Relaxed structures: La2YScO6

In La2YScO6, one La atom in 8 (site 2 of 2) was replaced by Sr or Ba. All runs used one cell of 40 atoms, in which the atoms and the lattice relaxed.

La2YScO6 (Pm), relaxed in PBEsol:
{"group": "Pm", "cell": {"a": 5.947, "b": 3.898, "c": 6.238, "beta": 94.19}, "sites": [["La", "1a", 0.2474, 0, 0.3298], ["La", "1b", 0.7573, 0.5, 0.1769], ["O", "1a", 0.359, 0, 0.7022], ["O", "1a", 0.6623, 0, 0.3767], ["O", "1a", 0.9616, 0, 0.9772], ["O", "1b", 0.0553, 0.5, 0.4821], ["O", "1b", 0.3619, 0.5, 0.148], ["O", "1b", 0.6475, 0.5, 0.7958], ["Sc", "1a", 0.706, 0, 0.7028], ["Y", "1b", 0.2415, 0.5, 0.8086]]}

Sr substituting for La (site 2 of 2) in La2YScO6 (Pm), 1 in 8, spin-polarized, relaxed in PBEsol:
40
Lattice="-5.7021 0 -6.1412 6.0692 0 -6.4605 5.8856 -7.7226 -0.1596" pbc="T T T"
O 2.444 -1.947 -11.719
La 4.788 -5.792 -11.621
La 7.676 -7.712 -10.699
La 1.713 -3.87 -10.509
O 4.17 -7.717 -10.352
O 4.17 -3.867 -10.352
O 6.44 -5.792 -9.673
O 0.563 -1.898 -9.517
O 8.27 -7.697 -8.422
Sc 4.424 -3.86 -8.325
O 2.351 -3.824 -8.237
Sc -1.462 -0.001 -8.166
O -3.534 -0.037 -8.078
O 4.045 -5.792 -7.738
Y 7.475 -5.792 -7.675
O 4.041 -1.918 -7.677
Y 1.688 -5.792 -7.52
O -1.844 -1.943 -7.518
Y 1.588 -1.876 -7.508
O 5.929 -3.783 -6.721
O 0.044 -0.078 -6.561
O 5.851 -0.035 -6.609
O -0.034 -3.826 -6.449
O 8.129 -5.792 -5.581
O 2.199 -5.792 -5.418
O 2.261 -1.915 -5.418
Sr 4.62 -5.792 -5.335
La 4.599 -1.921 -5.329
La -1.286 -1.941 -5.169
La 7.415 -7.714 -4.368
La 1.607 -3.872 -4.239
O 4.044 -3.814 -4.032
O -1.841 -0.047 -3.872
O 6.31 -5.792 -3.335
O 0.379 -1.963 -3.216
Sc 4.256 -7.715 -2.022
O 2.201 -3.887 -1.962
Sc 4.256 -3.869 -2.022
O 3.89 -5.792 -1.356
Y 1.405 -1.985 -1.207

Ba substituting for La (site 2 of 2) in La2YScO6 (Pm), 1 in 8, spin-polarized, relaxed in PBEsol:
40
Lattice="-5.723 0 -6.1116 6.1699 0 -6.5042 5.9465 -7.7916 -0.1963" pbc="T T T"
O 2.553 -1.975 -11.758
La 4.895 -5.844 -11.637
La 1.883 -0.001 -10.586
La 1.827 -3.889 -10.524
O 4.255 -7.785 -10.372
O 4.255 -3.902 -10.372
O 6.623 -5.844 -9.783
O 0.663 -1.911 -9.58
O 8.39 -7.782 -8.478
Sc 4.49 -3.872 -8.352
O 2.423 -3.834 -8.231
Sc -1.456 -0.024 -8.156
O -3.524 -0.062 -8.034
O 4.133 -5.844 -7.863
Y 7.674 -5.844 -7.779
O 4.12 -1.922 -7.706
Y 1.802 -5.844 -7.552
O -1.826 -1.974 -7.509
Y 1.618 -1.87 -7.532
O 6.014 -3.711 -6.806
O 0.067 -0.185 -6.609
O 5.905 -0.031 -6.604
O -0.041 -3.865 -6.408
O 8.214 -5.844 -5.649
O 2.329 -1.921 -5.45
O 2.261 -5.844 -5.443
Ba 4.784 -5.844 -5.365
La 4.672 -1.92 -5.343
La -1.274 -1.976 -5.147
La 1.66 -3.895 -4.279
La 1.603 -0.006 -4.216
O 4.092 -3.794 -4.008
O -1.855 -0.101 -3.812
O 6.481 -5.844 -3.353
O 0.44 -1.985 -3.272
Sc 4.273 -7.785 -2.008
O 2.22 -3.905 -1.974
Sc 4.273 -3.903 -2.008
O 3.887 -5.844 -1.373
Y 1.395 -2.025 -1.224
